Relaxed structures: BiSbSeTe2

In a sheet of BiSbSeTe2, one Te atom in 8 (next to 2 Bi and 1 Sb) was replaced by As or Br. All runs used one cell of 20 atoms, in which the atoms and the in-plane lattice relaxed.

As substituting for Te (next to 2 Bi and 1 Sb) in a sheet of BiSbSeTe2, 1 in 8, spin-polarized, relaxed in PBE (VASP):
20
Lattice="-7.3656 4.2511 0 0 -8.5022 0 0 0 20.1806" pbc="T T F"
Te -2.323 -4.251 6.441
Te -6.208 -2.103 6.491
Te -6.208 2.103 6.491
As -2.342 0 6.594
Bi -3.585 -2.038 8.138
Sb -0.1 0 8.122
Bi -3.585 2.038 8.138
Sb -7.351 0 8.296
Se -1.229 -6.338 10.111
Se -1.229 -2.164 10.111
Se -4.903 0 10.09
Se -4.841 -4.251 10.196
Sb -2.476 -4.251 11.835
Bi -6.123 -2.126 11.95
Sb -2.434 0 12.003
Bi -6.123 2.126 11.95
Te -3.594 -6.353 13.692
Te -0.093 -4.251 13.719
Te -3.594 -2.15 13.692
Te -0.049 0 13.745

Br substituting for Te (next to 2 Bi and 1 Sb) in a sheet of BiSbSeTe2, 1 in 8, relaxed in PBE (VASP):
20
Lattice="-7.5762 4.2732 0 0 -8.5464 0 0 0 20.1806" pbc="T T F"
Te -2.388 -4.273 6.524
Te -6.317 -2.167 6.57
Br -2.573 0 6.568
Te -6.317 2.167 6.57
Bi -3.754 -6.37 8.299
Sb -7.448 -4.273 8.287
Bi -3.754 -2.176 8.299
Sb -7.546 0 8.289
Se -5.057 -4.273 9.916
Se -1.223 -6.384 10.091
Se -1.223 -2.162 10.091
Se -5.027 0 10.098
Sb -2.491 -4.273 11.85
Sb -2.518 0 11.863
Bi -6.336 -2.121 11.983
Bi -6.336 2.121 11.983
Te -3.695 -6.421 13.596
Te -3.695 -2.126 13.596
Te -0.092 -4.273 13.662
Te -0.13 0 13.672
